Relaxed structures: Sc3Al2N5

Films of Sc3Al2N5 with (010) faces were cut to different thicknesses. Each has the bulk's composition, and bare surfaces. The in-plane lattice was held at the bulk's, and all atoms relaxed.

Sc3Al2N5 (Immm), relaxed in PBE (Quantum ESPRESSO):
{"group": "Immm", "cell": {"a": 3.069, "b": 4.425, "c": 15.34}, "sites": [["Al", "4i", 0, 0, 0.0988], ["N", "2b", 0, 0.5, 0.5], ["N", "4j", 0, 0.5, 0.1006], ["N", "4j", 0, 0.5, 0.3082], ["Sc", "2c", 0, 0, 0.5], ["Sc", "4i", 0, 0, 0.3004]]}

The (010) surface of Sc3Al2N5 (Immm), 4.4 Å film, relaxed in PBE (Quantum ESPRESSO):
20
Lattice="15.3404 0 0 0 3.0689 0 0 0 15.2156" pbc="T T F"
Sc 0 1.534 6.222
N 1.604 0 6.263
N 13.737 0 6.263
Sc 3.185 1.534 6.42
Sc 12.155 1.534 6.42
N 4.806 0 6.659
N 10.535 0 6.659
N 7.67 0 6.851
Al 6.195 1.534 6.936
Al 9.146 1.534 6.936
Al 1.476 0 8.28
Al 13.865 0 8.28
N 0 1.534 8.364
N 2.865 1.534 8.557
N 12.476 1.534 8.557
Sc 4.485 0 8.795
Sc 10.856 0 8.795
Sc 7.67 0 8.994
N 6.067 1.534 8.953
N 9.274 1.534 8.953

The (010) surface of Sc3Al2N5 (Immm), 6.6 Å film, relaxed in PBE (Quantum ESPRESSO):
30
Lattice="15.3404 0 0 0 3.0689 0 0 0 17.4311" pbc="T T F"
N 4.771 0 6.498
N 7.67 0 6.506
N 10.569 0 6.498
Sc 3.135 1.534 6.506
Sc 12.205 1.534 6.506
N 1.578 0 6.591
N 13.762 0 6.591
Sc 0 1.534 6.611
Al 6.188 1.534 6.641
Al 9.152 1.534 6.641
Al 1.579 0 8.716
Sc 4.621 0 8.716
Sc 7.67 0 8.716
Sc 10.72 0 8.716
Al 13.762 0 8.716
N 0 1.534 8.716
N 3.009 1.534 8.716
N 6.146 1.534 8.716
N 9.195 1.534 8.716
N 12.331 1.534 8.716
N 1.578 0 10.84
N 13.762 0 10.84
Sc 0 1.534 10.82
Al 6.188 1.534 10.79
Al 9.152 1.534 10.79
N 4.771 0 10.933
N 7.67 0 10.925
N 10.569 0 10.933
Sc 3.135 1.534 10.925
Sc 12.205 1.534 10.925

The (010) surface of Sc3Al2N5 (Immm), 8.9 Å film, relaxed in PBE (Quantum ESPRESSO):
40
Lattice="15.3404 0 0 0 3.0689 0 0 0 19.6467" pbc="T T F"
N 1.592 0 6.494
N 13.749 0 6.494
Sc 0 1.534 6.479
Sc 3.168 1.534 6.476
Sc 12.172 1.534 6.476
N 4.804 0 6.555
N 7.67 0 6.642
N 10.537 0 6.555
Al 6.217 1.534 6.749
Al 9.123 1.534 6.749
Al 1.559 0 8.58
Al 13.782 0 8.58
N 0 1.534 8.587
N 2.982 1.534 8.649
N 12.358 1.534 8.649
Sc 4.617 0 8.744
Sc 10.723 0 8.744
N 6.135 1.534 8.842
N 9.206 1.534 8.842
Sc 7.67 0 8.886
N 1.536 0 10.805
N 13.805 0 10.805
Sc 0 1.534 10.761
Sc 3.053 1.534 10.903
Sc 12.288 1.534 10.903
N 4.688 0 10.998
N 10.652 0 10.998
N 7.67 0 11.06
Al 6.112 1.534 11.067
Al 9.229 1.534 11.067
Al 1.453 0 12.898
Al 13.887 0 12.898
N 0 1.534 13.004
N 2.867 1.534 13.092
N 12.474 1.534 13.092
Sc 4.502 0 13.17
Sc 7.67 0 13.168
Sc 10.839 0 13.17
N 6.079 1.534 13.153
N 9.262 1.534 13.153
